Relaxed structures: GeSi5

In GeSi5, one Ge atom in 12 was replaced by C, Ga or Sn. All runs used one cell of 72 atoms, in which the atoms and the lattice relaxed.

GeSi5 (Amm2), relaxed in r2SCAN:
{"group": "Amm2", "cell": {"a": 6.376, "b": 3.86, "c": 20.028}, "sites": [["Ge", "4c", 0.1921, 0, 0.4445], ["Si", "4c", 0.1864, 0, 0.7769], ["Si", "4c", 0.1865, 0, 0.1118], ["Si", "4c", 0.3132, 0, 0.2223], ["Si", "4c", 0.3142, 0, 0.5577], ["Si", "4c", 0.3151, 0, 0.8868]]}

GeSi5 (Amm2), relaxed in PBEsol:
{"group": "Amm2", "cell": {"a": 6.36, "b": 3.855, "c": 19.993}, "sites": [["Ge", "4c", 0.1925, 0, 0.4446], ["Si", "4c", 0.1864, 0, 0.7768], ["Si", "4c", 0.1865, 0, 0.1118], ["Si", "4c", 0.3132, 0, 0.2223], ["Si", "4c", 0.3141, 0, 0.5578], ["Si", "4c", 0.315, 0, 0.8867]]}

C substituting for Ge in GeSi5 (Amm2), 1 in 12, relaxed in r2SCAN:
72
Lattice="0 11.5112 0 -12.6858 0 -0.0001 6.343 5.7556 9.9494" pbc="T T T"
Si -1.878 5.756 0.785
Si -10.679 1.921 1.146
Si -8.32 1.923 1.147
Si -4.346 1.918 1.148
Si -1.988 1.913 1.15
Si -10.782 5.756 1.118
Si -4.269 5.756 1.084
Si -10.679 9.59 1.146
Si -8.32 9.589 1.147
Si -4.346 9.593 1.148
Si -1.988 9.599 1.15
Si -8.4 5.756 1.16
Si -1.181 3.884 2.117
Si -1.181 7.627 2.117
Si 1.179 3.828 2.229
Si -5.137 3.861 2.201
Si -5.137 7.651 2.201
Si 1.179 7.684 2.229
Si -7.514 11.511 2.225
Si -5.152 11.511 2.228
Si -1.168 11.511 2.225
Si 1.197 11.511 2.222
Si -7.524 3.839 2.254
Si -7.524 7.672 2.254
Si -4.353 3.842 4.41
Si 1.988 3.829 4.433
Si -1.981 3.864 4.356
Si -1.981 7.647 4.356
Si -4.353 7.669 4.41
Si 1.988 7.682 4.433
Si -8.327 11.511 4.422
Si -4.341 11.511 4.425
Si -1.969 11.511 4.422
Si 1.99 11.511 4.424
Si -8.326 3.802 4.488
Si -8.326 7.709 4.488
Si -7.523 5.756 5.523
Si -5.156 5.756 5.509
Si -1.181 5.756 5.497
Si 1.185 5.756 5.509
Si -5.164 9.593 5.498
Si -1.18 9.575 5.501
Si 1.207 9.6 5.544
Si -5.164 13.429 5.498
Si -1.18 13.447 5.501
Si 1.207 13.422 5.544
Si -7.522 9.656 5.605
Si -7.522 13.367 5.605
Si -4.338 5.756 7.698
Si -1.988 5.756 7.697
Si 1.998 5.756 7.699
Si 4.345 5.756 7.707
Si -4.436 9.622 7.713
Si -2.066 9.604 7.692
Si 2.079 9.644 7.73
Si -4.436 13.4 7.713
Si -2.066 13.419 7.692
Si 2.079 13.378 7.73
Si 4.456 9.888 7.875
Si 4.456 13.135 7.875
Ge -1.209 7.697 8.834
Ge 1.245 7.701 8.836
Ge 5.119 7.751 8.849
Ge -5.453 11.511 8.844
Ge -1.261 11.511 8.849
Ge 1.16 11.511 8.846
C 5.081 11.511 8.839
Ge -1.209 15.326 8.834
Ge 1.245 15.322 8.836
Ge 5.119 15.271 8.849
Ge -5.134 7.668 8.851
Ge -5.134 15.354 8.851

C substituting for Ge in GeSi5 (Amm2), 1 in 12, relaxed in PBEsol:
72
Lattice="-0.0001 11.4951 0 -12.6441 0.0001 0.0005 6.3216 5.7476 9.9288" pbc="T T T"
Si -1.865 5.747 0.772
Si -10.638 1.919 1.146
Si -8.285 1.923 1.147
Si -4.338 1.916 1.15
Si -10.754 5.748 1.117
Si -4.249 5.748 1.081
Si -10.638 9.576 1.146
Si -8.285 9.572 1.147
Si -4.338 9.579 1.15
Si -1.985 1.91 1.15
Si -8.378 5.748 1.164
Si -1.985 9.585 1.15
Si -1.179 3.882 2.109
Si -1.179 7.613 2.108
Si 1.175 3.82 2.228
Si -5.12 3.86 2.196
Si -5.12 7.635 2.196
Si 1.175 7.675 2.228
Si -7.492 11.495 2.22
Si -5.137 11.495 2.227
Si -1.163 11.495 2.22
Si 1.195 11.495 2.216
Si -7.501 3.836 2.254
Si -7.501 7.659 2.254
Si -1.972 3.861 4.344
Si -1.972 7.634 4.344
Si -4.338 3.837 4.4
Si 1.982 3.824 4.427
Si -4.338 7.658 4.4
Si 1.982 7.671 4.427
Si -8.304 11.495 4.412
Si -4.322 11.495 4.419
Si -1.956 11.495 4.414
Si 1.976 11.495 4.417
Si -8.296 3.796 4.485
Si -8.296 7.7 4.485
Si -7.497 5.748 5.511
Si -5.137 5.748 5.496
Si -1.179 5.748 5.484
Si 1.179 5.748 5.495
Si -5.148 9.578 5.482
Si -1.178 9.559 5.488
Si 1.202 9.585 5.535
Si -5.148 13.412 5.482
Si -1.178 13.431 5.488
Si 1.202 13.405 5.536
Si -7.501 9.645 5.598
Si -7.5 13.346 5.598
Si -4.318 5.748 7.678
Si -1.972 5.748 7.682
Si 1.987 5.748 7.68
Si 4.329 5.748 7.686
Si -4.433 9.61 7.697
Si -2.069 9.592 7.672
Si 2.083 9.635 7.712
Si -4.433 13.381 7.697
Si -2.069 13.398 7.672
Si 2.083 13.355 7.712
Si 4.451 9.885 7.865
Si 4.452 13.105 7.865
Ge -5.113 7.653 8.835
Ge -1.208 7.693 8.814
Ge 1.247 7.695 8.815
Ge 5.096 7.742 8.83
Ge -5.451 11.495 8.827
Ge -1.266 11.495 8.833
Ge 1.152 11.495 8.827
C 5.07 11.495 8.823
Ge 5.096 15.249 8.83
Ge -5.113 15.337 8.835
Ge -1.208 15.298 8.814
Ge 1.247 15.295 8.815

Ga substituting for Ge in GeSi5 (Amm2), 1 in 12, relaxed in r2SCAN:
72
Lattice="0 11.5458 0 -12.7684 0 -0.0027 6.3863 5.7729 10.0304" pbc="T T T"
Si -10.747 5.773 1.137
Si -10.766 1.928 1.154
Si -8.396 1.925 1.155
Si -4.371 1.926 1.157
Si -2.003 1.933 1.157
Si -8.386 5.773 1.153
Si -4.368 5.773 1.168
Si -2.011 5.773 1.16
Si -10.766 9.618 1.154
Si -8.396 9.62 1.154
Si -4.371 9.619 1.157
Si -2.003 9.613 1.157
Si -7.57 3.85 2.236
Si -5.197 3.849 2.245
Si 1.185 3.858 2.24
Si -7.57 7.696 2.236
Si -5.197 7.697 2.245
Si 1.185 7.688 2.24
Si -7.574 11.546 2.239
Si -5.195 11.546 2.241
Si -1.19 11.546 2.241
Si 1.187 11.546 2.243
Si -1.193 3.86 2.256
Si -1.193 7.685 2.256
Si -8.386 3.851 4.444
Si -8.386 7.695 4.444
Si -4.38 3.845 4.459
Si -1.999 3.842 4.466
Si 2.003 3.849 4.451
Si -4.38 7.701 4.459
Si -1.999 7.704 4.466
Si 2.003 7.697 4.451
Si -8.381 11.546 4.454
Si -4.388 11.546 4.458
Si -2.006 11.546 4.456
Si 2.006 11.546 4.454
Si -7.57 5.773 5.552
Si -5.194 5.773 5.554
Si -1.188 5.773 5.557
Si 1.189 5.773 5.554
Si -7.575 9.612 5.553
Si -5.198 9.622 5.563
Si -1.187 9.626 5.557
Si 1.185 9.622 5.55
Si -7.575 13.479 5.553
Si -5.198 13.47 5.563
Si -1.187 13.466 5.557
Si 1.185 13.47 5.55
Si 2.022 9.617 7.742
Si 4.363 9.636 7.741
Si 2.022 13.475 7.742
Si 4.363 13.455 7.741
Si -4.371 5.773 7.757
Si -2.014 5.773 7.756
Si 2.021 5.773 7.752
Si 4.374 5.773 7.755
Si -4.356 9.64 7.761
Si -2.006 9.623 7.755
Si -4.356 13.451 7.761
Si -2.006 13.469 7.755
Ge -5.16 7.708 8.917
Ge -1.221 7.697 8.921
Ge 1.225 7.698 8.922
Ge 5.162 7.712 8.919
Ge -5.188 11.546 8.925
Ge -1.212 11.546 8.921
Ge 1.234 11.546 8.925
Ga 5.163 11.546 8.944
Ge -5.16 15.384 8.917
Ge -1.221 15.395 8.921
Ge 1.225 15.393 8.922
Ge 5.162 15.38 8.919

Ga substituting for Ge in GeSi5 (Amm2), 1 in 12, relaxed in PBEsol:
72
Lattice="0 11.5273 0 -12.7372 0 -0.0025 6.3706 5.7636 10.0128" pbc="T T T"
Si -10.72 5.764 1.137
Si -10.741 1.925 1.155
Si -8.377 1.922 1.156
Si -4.36 1.923 1.158
Si -1.996 1.93 1.158
Si -8.364 5.764 1.154
Si -4.358 5.764 1.169
Si -2.005 5.764 1.161
Si -10.741 9.602 1.155
Si -8.377 9.605 1.156
Si -4.36 9.604 1.158
Si -1.996 9.597 1.158
Si -7.552 3.844 2.233
Si -5.185 3.842 2.242
Si 1.182 3.853 2.237
Si -7.552 7.684 2.233
Si -5.185 7.685 2.242
Si 1.182 7.674 2.237
Si -7.556 11.527 2.237
Si -5.183 11.527 2.237
Si -1.187 11.527 2.238
Si 1.184 11.527 2.241
Si -1.191 3.855 2.255
Si -1.191 7.673 2.255
Si -8.366 3.845 4.436
Si 1.998 3.843 4.444
Si -8.366 7.682 4.436
Si 1.998 7.685 4.444
Si -8.359 11.527 4.447
Si -4.378 11.527 4.45
Si -2.003 11.527 4.447
Si 2.003 11.527 4.446
Si -4.369 3.838 4.452
Si -1.995 3.835 4.459
Si -4.369 7.689 4.452
Si -1.995 7.692 4.459
Si -7.551 5.764 5.54
Si -5.181 5.764 5.542
Si -1.185 5.764 5.545
Si 1.186 5.764 5.542
Si -7.556 9.596 5.54
Si -1.184 9.612 5.545
Si 1.181 9.607 5.538
Si -1.184 13.443 5.545
Si 1.181 13.448 5.538
Si -7.556 13.459 5.54
Si -5.185 9.606 5.552
Si -5.185 13.448 5.552
Si -4.362 5.764 7.741
Si -2.01 5.764 7.74
Si 2.016 5.764 7.735
Si 4.364 5.764 7.74
Si -4.346 9.626 7.745
Si -2 9.608 7.739
Si 2.017 9.601 7.725
Si 4.354 9.624 7.726
Si -4.346 13.429 7.745
Si -2 13.447 7.739
Si 4.354 13.43 7.726
Si 2.017 13.453 7.725
Ge -5.146 7.696 8.902
Ge -1.22 7.684 8.907
Ge 1.225 7.686 8.908
Ge 5.146 7.701 8.903
Ge -5.178 11.527 8.911
Ge -1.21 11.527 8.907
Ge 1.234 11.527 8.911
Ga 5.145 11.527 8.93
Ge -5.146 15.358 8.902
Ge -1.22 15.371 8.907
Ge 1.225 15.369 8.908
Ge 5.146 15.353 8.903

Sn substituting for Ge in GeSi5 (Amm2), 1 in 12, relaxed in r2SCAN:
72
Lattice="-0.0004 11.6057 0.0015 -12.7765 0.0004 -0.0008 6.3887 5.8039 10.0349" pbc="T T T"
Si -10.777 1.934 1.155
Si -8.401 1.933 1.154
Si -4.385 1.934 1.155
Si -2.009 1.937 1.155
Si -10.741 5.803 1.168
Si -8.373 5.803 1.155
Si -4.405 5.802 1.177
Si -10.777 9.672 1.156
Si -8.401 9.673 1.155
Si -4.385 9.671 1.156
Si -2.008 9.67 1.156
Si -2.048 5.802 1.291
Si -7.578 3.867 2.234
Si 1.192 3.872 2.244
Si -7.578 7.74 2.234
Si 1.193 7.735 2.244
Si -7.584 11.606 2.243
Si -5.199 11.607 2.244
Si -1.196 11.606 2.246
Si 1.188 11.607 2.245
Si -5.203 3.862 2.252
Si -1.192 3.854 2.281
Si -5.203 7.746 2.252
Si -1.192 7.753 2.28
Si -8.391 3.879 4.438
Si -8.391 7.727 4.439
Si -4.387 3.866 4.467
Si -2.001 3.858 4.484
Si 2 3.871 4.459
Si -4.387 7.739 4.467
Si -2.002 7.748 4.485
Si 2 7.734 4.459
Si -8.393 11.606 4.459
Si -4.394 11.605 4.461
Si -2.008 11.606 4.463
Si 1.998 11.605 4.461
Si -7.582 9.655 5.528
Si 1.185 9.671 5.549
Si 1.184 13.543 5.549
Si -7.582 13.56 5.529
Si -7.58 5.804 5.554
Si -5.198 5.805 5.558
Si -1.192 5.804 5.565
Si 1.192 5.805 5.561
Si -5.197 9.673 5.562
Si -1.19 9.68 5.562
Si -5.197 13.541 5.563
Si -1.191 13.534 5.563
Si 4.329 9.566 7.696
Si 4.329 13.648 7.696
Si -4.377 5.804 7.763
Si -2.018 5.804 7.765
Si 2.015 5.804 7.764
Si 4.377 5.804 7.764
Si -4.343 9.661 7.757
Si -1.99 9.667 7.765
Si 1.987 9.654 7.754
Si -1.99 13.548 7.765
Si -4.343 13.553 7.757
Si 1.987 13.559 7.754
Ge -5.16 7.741 8.918
Ge -1.228 7.729 8.925
Ge 1.219 7.728 8.924
Ge 5.162 7.717 8.919
Ge -5.03 11.607 8.922
Ge -1.216 11.607 8.921
Ge 1.243 11.607 8.922
Sn 5.171 11.607 8.925
Ge -5.16 15.472 8.919
Ge -1.229 15.484 8.926
Ge 1.218 15.485 8.925
Ge 5.162 15.495 8.92

Sn substituting for Ge in GeSi5 (Amm2), 1 in 12, relaxed in PBEsol:
72
Lattice="0 11.591 0.0018 -12.7452 0 -0.0007 6.3731 5.7971 10.0191" pbc="T T T"
Si -10.75 1.932 1.159
Si -8.382 1.93 1.158
Si -4.371 1.932 1.158
Si -2.004 1.935 1.158
Si -10.712 5.796 1.175
Si -8.351 5.796 1.156
Si -4.397 5.796 1.179
Si -10.75 9.66 1.16
Si -8.382 9.661 1.159
Si -4.371 9.659 1.16
Si -2.004 9.656 1.16
Si -2.045 5.796 1.296
Si -7.559 3.863 2.23
Si -5.19 3.856 2.248
Si 1.189 3.867 2.241
Si -7.559 7.729 2.231
Si -5.19 7.736 2.249
Si 1.189 7.724 2.242
Si -7.564 11.591 2.242
Si -5.186 11.591 2.241
Si -1.193 11.591 2.242
Si 1.184 11.591 2.244
Si -1.189 3.848 2.278
Si -1.189 7.744 2.279
Si -8.369 3.876 4.43
Si -8.369 7.717 4.431
Si -4.377 3.863 4.458
Si -1.997 3.853 4.478
Si 1.996 3.867 4.452
Si -4.377 7.729 4.459
Si -1.997 7.74 4.479
Si 1.996 7.726 4.452
Si -8.369 11.592 4.455
Si -4.384 11.592 4.455
Si -2.004 11.592 4.455
Si 1.996 11.592 4.455
Si -7.561 5.796 5.543
Si -5.186 5.796 5.546
Si 1.189 5.796 5.548
Si -7.56 9.64 5.514
Si 1.181 9.659 5.536
Si -7.56 13.543 5.515
Si 1.181 13.525 5.537
Si -1.186 5.797 5.55
Si -5.185 9.66 5.551
Si -1.187 9.668 5.551
Si -5.185 13.524 5.551
Si -1.187 13.515 5.551
Si -4.37 5.797 7.747
Si -2.014 5.797 7.746
Si 2.012 5.797 7.747
Si 4.369 5.797 7.749
Si -4.331 9.647 7.739
Si 1.978 9.645 7.739
Si 4.318 9.556 7.679
Si -1.981 9.655 7.75
Si -4.331 13.538 7.74
Si 1.978 13.54 7.739
Si 4.318 13.629 7.679
Si -1.982 13.53 7.751
Ge -5.145 7.733 8.907
Ge -1.228 7.719 8.913
Ge 1.218 7.719 8.912
Ge 5.148 7.71 8.908
Ge -5.01 11.592 8.91
Ge -1.216 11.592 8.909
Ge 1.242 11.592 8.91
Sn 5.155 11.592 8.914
Ge -5.145 15.452 8.908
Ge -1.228 15.466 8.914
Ge 1.218 15.466 8.914
Ge 5.148 15.475 8.909
